Crystal record: Ru2Ni2GeSi3 (Pm)

Ru2Ni2GeSi3 was derived from Ir2Pt2GeSi3 (Pm; itself made from PtSi by substitution) by replacing Ir by Ru, then replacing Pt by Ni.

How was it computed?
PBE: plane-wave DFT (VASP), gave the structure
MACE-MPA-0: machine-learned potential, relaxed for itself

Computing times, on virtual CPUs of a shared server
Method | k-points | One run
PBE (VASP) | 6×11×5 | 2.5 min on 2 CPUs
MACE-MPA-0 | n/a | under 1 s on 1 CPU
One run is the wall time to compute the 8-atom cell from scratch, at fixed geometry with those k-points, plus any analysis of its bands, orbitals and charges, which differs between methods.

The properties listed below are for a state with no moment on Ni.

What does the calculation predict?
Property | Method and value
Formation energy (eV/atom) | PBE gives −0.500, MACE-MPA-0 gives −0.489
Volume per atom (Å³) | PBE gives 13.30, MACE-MPA-0 gives 13.36
Bulk modulus (GPa) | MACE-MPA-0 gives 161

It has no band gap in PBE.

What is known of its stability?
At 0 K, MACE-MPA-0 finds no imaginary vibration in a supercell of 16 atoms.

Where are the atoms?
The crystal is monoclinic (Pm). Its primitive cell in POSCAR format:
Ru2Ni2GeSi3
1.0
5.6374 0 0.0216
0 3.0703 0
0.0031 0 6.146
Si Ge Ru Ni
3 1 2 2
Direct
0.6883 0 0.0518
0.3176 0.5 0.9339
0.1881 0 0.4414
0.8133 0.5 0.5729
0.4914 0.5 0.3045
0.9949 0.5 0.1866
0.4918 0 0.7005
0.0146 0 0.8083